Relaxed structures: WC

Biaxial strain was applied to WC in the (11-20) plane. Positive strain is tensile. The atoms and the rest of the lattice relaxed, so that the only stress is the imposed one.

WC (P-6m2), relaxed in AM05 (VASP):
{"group": "P-6m2", "cell": {"a": 2.89, "c": 2.823}, "sites": [["C", "1b", 0, 0, 0.5], ["W", "1e", "2/3", "1/3", 0]]}

WC (P-6m2), relaxed in OFR2 (VASP):
{"group": "P-6m2", "cell": {"a": 2.912, "c": 2.841}, "sites": [["C", "1b", 0, 0, 0.5], ["W", "1e", "2/3", "1/3", 0]]}

WC (P-6m2), -3% biaxial strain in the (11-20) plane, relaxed in r2SCAN (our DFT code):
{"group": "Amm2", "cell": {"a": 2.751, "b": 2.969, "c": 4.893}, "sites": [["C", "2b", 0.5, 0, 0.3353], ["W", "2a", 0, 0, 0.998]]}

WC (P-6m2), -3% biaxial strain in the (11-20) plane, relaxed in PBEsol (our DFT code):
{"group": "Amm2", "cell": {"a": 2.743, "b": 2.957, "c": 4.87}, "sites": [["C", "2b", 0.5, 0, 0.3356], ["W", "2a", 0, 0, 0.9978]]}

WC (P-6m2), -3% biaxial strain in the (11-20) plane, relaxed in OFR2 (VASP):
{"group": "Amm2", "cell": {"a": 2.756, "b": 2.971, "c": 4.892}, "sites": [["C", "2b", 0.5, 0, 0.3355], ["W", "2a", 0, 0, 0.9979]]}

WC (P-6m2), -3% biaxial strain in the (11-20) plane, relaxed in r2SCAN+SOC (our DFT code):
{"group": "Amm2", "cell": {"a": 2.75, "b": 2.968, "c": 4.891}, "sites": [["C", "2b", 0.5, 0, 0.3353], ["W", "2a", 0, 0, 0.998]]}

WC (P-6m2), -3% biaxial strain in the (11-20) plane, relaxed in HSE06 (our DFT code):
{"group": "Amm2", "cell": {"a": 2.741, "b": 2.957, "c": 4.871}, "sites": [["C", "2b", 0.5, 0, 0.3352], ["W", "2a", 0, 0, 0.9981]]}

WC (P-6m2), -1.5% biaxial strain in the (11-20) plane, relaxed in OFR2 (VASP):
{"group": "Amm2", "cell": {"a": 2.798, "b": 2.94, "c": 4.967}, "sites": [["C", "2b", 0.5, 0, 0.3342], ["W", "2a", 0, 0, 0.9991]]}

WC (P-6m2), +1.5% biaxial strain in the (11-20) plane, relaxed in OFR2 (VASP):
{"group": "Amm2", "cell": {"a": 2.883, "b": 2.888, "c": 5.119}, "sites": [["C", "2b", 0.5, 0, 0.6673], ["W", "2a", 0, 0, 0.9994]]}

WC (P-6m2), +3% biaxial strain in the (11-20) plane, relaxed in r2SCAN (our DFT code):
{"group": "Amm2", "cell": {"a": 2.921, "b": 2.871, "c": 5.195}, "sites": [["C", "2b", 0.5, 0, 0.6673], ["W", "2a", 0, 0, 0.9994]]}

WC (P-6m2), +3% biaxial strain in the (11-20) plane, relaxed in PBEsol (our DFT code):
{"group": "Amm2", "cell": {"a": 2.912, "b": 2.855, "c": 5.171}, "sites": [["C", "2b", 0.5, 0, 0.6676], ["W", "2a", 0, 0, 0.9991]]}

WC (P-6m2), +3% biaxial strain in the (11-20) plane, relaxed in AM05 (VASP):
{"group": "Amm2", "cell": {"a": 2.908, "b": 2.844, "c": 5.155}, "sites": [["C", "2b", 0.5, 0, 0.6678], ["W", "2a", 0, 0, 0.9989]]}

WC (P-6m2), +3% biaxial strain in the (11-20) plane, relaxed in OFR2 (VASP):
{"group": "Amm2", "cell": {"a": 2.926, "b": 2.868, "c": 5.194}, "sites": [["C", "2b", 0.5, 0, 0.6675], ["W", "2a", 0, 0, 0.9992]]}

WC (P-6m2), +3% biaxial strain in the (11-20) plane, relaxed in r2SCAN+SOC (our DFT code):
{"group": "Amm2", "cell": {"a": 2.92, "b": 2.87, "c": 5.193}, "sites": [["C", "2b", 0.5, 0, 0.6672], ["W", "2a", 0, 0, 0.9994]]}

WC (P-6m2), +3% biaxial strain in the (11-20) plane, relaxed in HSE06 (our DFT code):
{"group": "Amm2", "cell": {"a": 2.911, "b": 2.859, "c": 5.172}, "sites": [["C", "2b", 0.5, 0, 0.6672], ["W", "2a", 0, 0, 0.9995]]}

WC (P-6m2), +3% biaxial strain in the (11-20) plane, other dimensions held, relaxed in r2SCAN (our DFT code):
{"group": "Amm2", "cell": {"a": 2.921, "b": 2.912, "c": 5.195}, "sites": [["C", "2b", 0.5, 0, 0.667], ["W", "2a", 0, 0, 0.9996]]}

WC (P-6m2), +3% biaxial strain in the (11-20) plane, other dimensions held, relaxed in PBEsol (our DFT code):
{"group": "Amm2", "cell": {"a": 2.912, "b": 2.899, "c": 5.171}, "sites": [["C", "2b", 0.5, 0, 0.6673], ["W", "2a", 0, 0, 0.9994]]}

WC (P-6m2), +3% biaxial strain in the (11-20) plane, other dimensions held, relaxed in OFR2 (VASP):
{"group": "Amm2", "cell": {"a": 2.926, "b": 2.912, "c": 5.194}, "sites": [["C", "2b", 0.5, 0, 0.6671], ["W", "2a", 0, 0, 0.9995]]}

WC (P-6m2), +3% biaxial strain in the (11-20) plane, other dimensions held, relaxed in r2SCAN+SOC (our DFT code):
{"group": "Amm2", "cell": {"a": 2.92, "b": 2.911, "c": 5.193}, "sites": [["C", "2b", 0.5, 0, 0.667], ["W", "2a", 0, 0, 0.9997]]}

WC (P-6m2), +3% biaxial strain in the (11-20) plane, other dimensions held, relaxed in HSE06 (our DFT code):
{"group": "Amm2", "cell": {"a": 2.911, "b": 2.899, "c": 5.172}, "sites": [["C", "2b", 0.5, 0, 0.667], ["W", "2a", 0, 0, 0.9997]]}
